Relaxed structures: BaScV2O8

One point defect at a time was put into BaScV2O8: O vacancy (1-fold site); Ba interstitial. The perfect cell has 36 atoms. Its lattice was held, and the atoms relaxed.

BaScV2O8 (P-3m1), spin-polarized, relaxed in r2SCAN+rVV10:
{"group": "P-3m1", "cell": {"a": 5.568, "c": 7.28}, "sites": [["Ba", "1a", 0, 0, 0], ["O", "2d", "1/3", "2/3", 0.9859], ["O", "6i", 0.1645, 0.3291, 0.6829], ["Sc", "1b", 0, 0, 0.5], ["V", "2d", "1/3", "2/3", 0.7575]]}

A neutral O vacancy (1-fold site) in BaScV2O8 (P-3m1), 36-atom cell, spin-polarized, relaxed in r2SCAN:
35
Lattice="-2.7957 -4.8424 7.3315 5.5915 0 7.3315 -2.7957 4.8424 7.3315" pbc="T T T"
Sc 0.087 -0.099 3.624
O -1.377 0.72 4.793
O 1.49 0.787 4.882
O -0.018 -1.561 5.16
V -0.778 -2.757 6.082
O -2.569 1.559 7.042
O -2.044 -2 7.194
Ba 0.175 0.422 7.232
Ba -2.772 4.371 7.289
O 0.156 3.121 7.541
V -2.536 -1.763 8.945
V 2.985 -1.761 9.001
V 0.13 3.178 9.215
O 1.528 -0.876 9.371
O -2.664 -3.297 9.6
O 4.347 -0.947 9.628
O -1.289 -0.898 9.67
O 0.072 1.546 9.748
O -1.286 4.006 9.675
Sc 0.353 -0.202 10.769
O 1.515 -4.077 12.105
O 0.017 -1.582 12.241
O 2.917 3.155 12.188
O 1.333 0.76 12.294
O -4.239 0.859 12.434
V 0.13 -3.252 12.703
V 2.843 1.524 12.717
O 0.139 -3.291 14.363
O -2.452 1.381 14.383
Ba -0.123 -0.038 14.591
O 0.387 3.034 14.692
O 1.607 -0.93 16.601
O 0.148 1.469 16.894
O -1.223 -0.877 17.023
Sc 0.218 -0.075 18.234

A neutral O vacancy (1-fold site) in BaScV2O8 (P-3m1), 36-atom cell, spin-polarized, relaxed in PBEsol (doubtful):
35
Lattice="-2.7857 -4.825 7.2503 5.5714 0 7.2503 -2.7857 4.825 7.2503" pbc="T T T"
Sc 0.094 -0.105 3.579
O -1.368 0.702 4.755
O 1.479 0.784 4.82
O 0.01 -1.554 5.103
V -0.747 -2.753 6.028
O -2.525 1.587 6.999
O -2.007 -1.987 7.127
Ba 0.171 0.449 7.131
O 0.196 3.108 7.421
V 2.96 -1.755 8.87
V -2.531 -1.746 8.858
V 0.123 3.172 9.094
O 1.493 -0.873 9.222
O -2.677 -3.281 9.508
O 4.308 -0.936 9.517
O -1.313 3.996 9.513
O -1.304 -0.885 9.619
O 0.065 1.541 9.633
Sc 0.363 -0.198 10.651
O 1.529 -4.077 12.014
O 2.91 3.141 12.047
O 0.039 -1.581 12.11
O 1.326 0.746 12.188
O -4.203 0.852 12.299
V 0.133 -3.253 12.575
V 2.836 1.518 12.596
O 0.106 -3.286 14.237
O -2.398 1.362 14.234
Ba -0.15 -0.094 14.433
Ba 2.773 4.363 14.441
O 0.409 3.029 14.484
O 1.584 -0.914 16.406
O 0.129 1.458 16.685
O -1.234 -0.863 16.841
Sc 0.209 -0.061 18.041

A neutral O vacancy (1-fold site) in BaScV2O8 (P-3m1), 36-atom cell, spin-polarized, relaxed in r2SCAN+rVV10:
35
Lattice="-2.7842 -4.8224 7.2805 5.5684 0 7.2805 -2.7842 4.8224 7.2805" pbc="T T T"
Sc 0.091 -0.102 3.599
O -1.369 0.692 4.79
O 1.498 0.775 4.851
O 0.027 -1.571 5.12
V -0.757 -2.754 6.039
O -2.567 1.556 7.028
O -2.055 -1.994 7.113
Ba 0.177 0.405 7.187
O 0.181 3.105 7.461
V -2.538 -1.754 8.865
V 2.959 -1.748 8.928
V 0.124 3.173 9.134
O 1.506 -0.864 9.305
O -2.672 -3.28 9.528
O -1.292 -0.893 9.589
O 4.319 -0.938 9.559
O -1.291 4.014 9.569
O 0.047 1.548 9.683
Sc 0.334 -0.194 10.703
O 1.538 -4.058 12.034
O 2.918 3.135 12.109
O 0.012 -1.577 12.168
O 1.316 0.763 12.224
O -4.17 0.831 12.332
V 0.146 -3.246 12.628
V 2.831 1.511 12.652
O 0.164 -3.296 14.289
O -2.446 1.383 14.332
Ba -0.132 -0.037 14.483
Ba 2.777 4.392 14.507
O 0.365 3.032 14.566
O 1.586 -0.916 16.476
O 0.137 1.465 16.771
O -1.224 -0.87 16.912
Sc 0.245 -0.084 18.098

A neutral Ba interstitial in BaScV2O8 (P-3m1), 36-atom cell, spin-polarized, relaxed in r2SCAN:
{"group": "R3", "cell": {"a": 9.685, "c": 21.994}, "sites": [["Ba", "3a", 0, 0, 0.8863], ["Ba", "9b", 0.0111, 0.689, 0.3337], ["O", "3a", 0, 0, 0.0032], ["O", "3a", 0, 0, 0.3411], ["O", "3a", 0, 0, 0.6686], ["O", "9b", 0.0002, 0.5028, 0.8924], ["O", "9b", 0.0052, 0.3481, 0.9938], ["O", "9b", 0.0057, 0.8343, 0.4404], ["O", "9b", 0.009, 0.5044, 0.5606], ["O", "9b", 0.1648, 0.1643, 0.7738], ["O", "9b", 0.1658, 0.6675, 0.7708], ["O", "9b", 0.1685, 0.8256, 0.5625], ["Sc", "9b", 0.0019, 0.6603, 0.8325], ["V", "3a", 0, 0, 0.0796], ["V", "3a", 0, 0, 0.4168], ["V", "3a", 0, 0, 0.7435], ["V", "9b", 0.0046, 0.3346, 0.2519]]}

A neutral Ba interstitial in BaScV2O8 (P-3m1), 36-atom cell, spin-polarized, relaxed in PBEsol (doubtful):
{"group": "R3", "cell": {"a": 9.65, "c": 21.751}, "sites": [["Ba", "3a", 0, 0, 0.5523], ["Ba", "9b", 0.0108, 0.6532, 0.667], ["O", "3a", 0, 0, 0.0062], ["O", "3a", 0, 0, 0.3336], ["O", "3a", 0, 0, 0.6684], ["O", "9b", 0, 0.5026, 0.5589], ["O", "9b", 0.0051, 0.3514, 0.6621], ["O", "9b", 0.0062, 0.834, 0.1067], ["O", "9b", 0.0098, 0.5056, 0.2283], ["O", "9b", 0.1652, 0.6679, 0.4369], ["O", "9b", 0.1656, 0.1647, 0.44], ["O", "9b", 0.1679, 0.8243, 0.2301], ["Sc", "9b", 0.0025, 0.6615, 0.4989], ["V", "3a", 0, 0, 0.0828], ["V", "3a", 0, 0, 0.4094], ["V", "3a", 0, 0, 0.7456], ["V", "9b", 0.0045, 0.3347, 0.9194]]}

A neutral Ba interstitial in BaScV2O8 (P-3m1), 36-atom cell, spin-polarized, relaxed in r2SCAN+rVV10:
{"group": "R3", "cell": {"a": 9.645, "c": 21.841}, "sites": [["Ba", "3a", 0, 0, 0.8851], ["Ba", "9b", 0.0085, 0.6854, 0.3338], ["O", "3a", 0, 0, 0.0023], ["O", "3a", 0, 0, 0.3396], ["O", "3a", 0, 0, 0.6668], ["O", "9b", 0.0002, 0.8353, 0.7731], ["O", "9b", 0.0043, 0.3458, 0.9953], ["O", "9b", 0.0063, 0.8344, 0.44], ["O", "9b", 0.0087, 0.5042, 0.561], ["O", "9b", 0.1635, 0.8301, 0.2267], ["O", "9b", 0.1653, 0.6673, 0.7706], ["O", "9b", 0.1683, 0.8255, 0.5626], ["Sc", "9b", 0.0018, 0.66, 0.8326], ["V", "3a", 0, 0, 0.0793], ["V", "3a", 0, 0, 0.4158], ["V", "3a", 0, 0, 0.7422], ["V", "9b", 0.0046, 0.3348, 0.2529]]}
